MgReS4 (P2/m)

This crystal was derived from MnReS4 (P2/m; itself made from MnS2 by substitution) by replacing Mn by Mg.

How was it computed?
VASP relaxed the cell in PBEsol, with PBE PAW potentials (Mg, S, Re), a 500 eV cutoff, Gaussian smearing of 0.1 eV. A copy was also relaxed with the machine-learned potential PET-OMat-S.

Computing times, on virtual CPUs of a shared server
Method | k-points | One run
PBEsol (VASP) | 7×11×6 | 2.7 min on 1 CPU
PET-OMat-S | n/a | under 1 s on 1 CPU
One run is the wall time to compute the 6-atom cell from scratch, at fixed geometry with those k-points, plus any analysis of its bands, orbitals and charges, which differs between methods.

A machine-learned potential finds that this structure, once disturbed, distorts and gains at least 32 meV per atom. The density of states is a broadened average over interpolated bands, and can be 20% or more from the value at the Fermi level itself. The formation energy's elemental references include the S8 molecule.

Where are the atoms?
Monoclinic, P2/m (No. 10), with a = 4.841 Å, b = 3.650 Å, c = 5.897 Å, β = 90.8°
S 2n (0.664, 1/2, 0.128), 2m (0.207, 0, 0.401)
Mg 1a (0, 0, 0)
Re 1h (1/2, 1/2, 1/2)

What does the calculation predict?
Method | Formation energy (eV/atom) | Volume per atom (Å³) | Bulk modulus (GPa) | Density of states at E_F (states/eV per atom)
PBEsol | −0.545 | 17.36 | n/a | 0.52
PET-OMat-S | −0.475 | 17.93 | 87 | n/a

It has no band gap in PBEsol, and the states at the Fermi level are mainly Re d and S p.

What is known of its stability?
At 0 K, PET-OMat-S finds it unstable, with imaginary vibration in a supercell of 48 atoms (down to 149i cm⁻¹).